Relaxed structures: TaMo7

In TaMo7, every Ta atom was replaced by Ti, Nb or W. Each began in the structure of TaMo7, and the atoms and the lattice relaxed within its symmetry.

TaMo7 (Cmmm), relaxed in PBEsol:
{"group": "Cmmm", "cell": {"a": 6.288, "b": 8.918, "c": 4.443}, "sites": [["Mo", "2b", 0, 0.5, 0], ["Mo", "4e", 0.25, 0.25, 0], ["Mo", "4h", 0.247, 0.5, 0.5], ["Mo", "4j", 0, 0.2493, 0.5], ["Ta", "2a", 0, 0, 0]]}

TaMo7 (Cmmm), relaxed in r2SCAN+D3(BJ)-ATM:
{"group": "Cmmm", "cell": {"a": 6.316, "b": 8.951, "c": 4.465}, "sites": [["Mo", "2b", 0, 0.5, 0], ["Mo", "4e", 0.25, 0.25, 0], ["Mo", "4h", 0.2469, 0.5, 0.5], ["Mo", "4j", 0, 0.2489, 0.5], ["Ta", "2a", 0, 0, 0]]}

TaMo7 (Cmmm), relaxed in HSE06:
{"group": "Cmmm", "cell": {"a": 6.309, "b": 8.931, "c": 4.456}, "sites": [["Mo", "2b", 0, 0.5, 0], ["Mo", "4e", 0.25, 0.25, 0], ["Mo", "4h", 0.2467, 0.5, 0.5], ["Mo", "4j", 0, 0.2487, 0.5], ["Ta", "2a", 0, 0, 0]]}

TaMo7 (Cmmm), relaxed in HISS:
{"group": "Cmmm", "cell": {"a": 6.301, "b": 8.91, "c": 4.449}, "sites": [["Mo", "2b", 0, 0.5, 0], ["Mo", "4e", 0.25, 0.25, 0], ["Mo", "4h", 0.2464, 0.5, 0.5], ["Mo", "4j", 0, 0.2484, 0.5], ["Ta", "2a", 0, 0, 0]]}

TiMo7 (Cmmm), relaxed in r2SCAN+D3(BJ)-ATM:
{"group": "Cmmm", "cell": {"a": 6.285, "b": 8.867, "c": 4.443}, "sites": [["Mo", "2b", 0, 0.5, 0], ["Mo", "4e", 0.25, 0.25, 0], ["Mo", "4h", 0.2491, 0.5, 0.5], ["Mo", "4j", 0, 0.2472, 0.5], ["Ti", "2a", 0, 0, 0]]}

TiMo7 (Cmmm), relaxed in HSE06:
{"group": "Cmmm", "cell": {"a": 6.27, "b": 8.831, "c": 4.438}, "sites": [["Mo", "2b", 0, 0.5, 0], ["Mo", "4e", 0.25, 0.25, 0], ["Mo", "4h", 0.2487, 0.5, 0.5], ["Mo", "4j", 0, 0.247, 0.5], ["Ti", "2a", 0, 0, 0]]}

NbMo7 (Cmmm), relaxed in PBEsol:
{"group": "Cmmm", "cell": {"a": 6.288, "b": 8.914, "c": 4.441}, "sites": [["Mo", "2b", 0, 0.5, 0], ["Mo", "4e", 0.25, 0.25, 0], ["Mo", "4h", 0.2478, 0.5, 0.5], ["Mo", "4j", 0, 0.2504, 0.5], ["Nb", "2a", 0, 0, 0]]}

NbMo7 (Cmmm), relaxed in r2SCAN+D3(BJ)-ATM:
{"group": "Cmmm", "cell": {"a": 6.315, "b": 8.951, "c": 4.463}, "sites": [["Mo", "2b", 0, 0.5, 0], ["Mo", "4e", 0.25, 0.25, 0], ["Mo", "4h", 0.2476, 0.5, 0.5], ["Mo", "4j", 0, 0.2502, 0.5], ["Nb", "2a", 0, 0, 0]]}

NbMo7 (Cmmm), relaxed in HSE06:
{"group": "Cmmm", "cell": {"a": 6.305, "b": 8.929, "c": 4.453}, "sites": [["Mo", "2b", 0, 0.5, 0], ["Mo", "4e", 0.25, 0.25, 0], ["Mo", "4h", 0.2475, 0.5, 0.5], ["Mo", "4j", 0, 0.2498, 0.5], ["Nb", "2a", 0, 0, 0]]}

NbMo7 (Cmmm), relaxed in HISS:
{"group": "Cmmm", "cell": {"a": 6.296, "b": 8.912, "c": 4.445}, "sites": [["Mo", "2b", 0, 0.5, 0], ["Mo", "4e", 0.25, 0.25, 0], ["Mo", "4h", 0.2472, 0.5, 0.5], ["Mo", "4j", 0, 0.2496, 0.5], ["Nb", "2a", 0, 0, 0]]}

WMo7 (Cmmm), relaxed in r2SCAN:
{"group": "Cmmm", "cell": {"a": 6.313, "b": 8.908, "c": 4.458}, "sites": [["Mo", "2b", 0, 0.5, 0], ["Mo", "4e", 0.25, 0.25, 0], ["Mo", "4h", 0.2497, 0.5, 0.5], ["Mo", "4j", 0, 0.2494, 0.5], ["W", "2a", 0, 0, 0]]}

WMo7 (Cmmm), relaxed in PBEsol:
{"group": "Cmmm", "cell": {"a": 6.272, "b": 8.843, "c": 4.434}, "sites": [["Mo", "2b", 0, 0.5, 0], ["Mo", "4e", 0.25, 0.25, 0], ["Mo", "4h", 0.2496, 0.5, 0.5], ["Mo", "4j", 0, 0.2495, 0.5], ["W", "2a", 0, 0, 0]]}

WMo7 (Cmmm), relaxed in r2SCAN+D3(BJ)-ATM:
{"group": "Cmmm", "cell": {"a": 6.298, "b": 8.888, "c": 4.448}, "sites": [["Mo", "2b", 0, 0.5, 0], ["Mo", "4e", 0.25, 0.25, 0], ["Mo", "4h", 0.2497, 0.5, 0.5], ["Mo", "4j", 0, 0.2494, 0.5], ["W", "2a", 0, 0, 0]]}

WMo7 (Cmmm), relaxed in HSE06:
{"group": "Cmmm", "cell": {"a": 6.276, "b": 8.886, "c": 4.438}, "sites": [["Mo", "2b", 0, 0.5, 0], ["Mo", "4e", 0.25, 0.25, 0], ["Mo", "4h", 0.2493, 0.5, 0.5], ["Mo", "4j", 0, 0.2492, 0.5], ["W", "2a", 0, 0, 0]]}
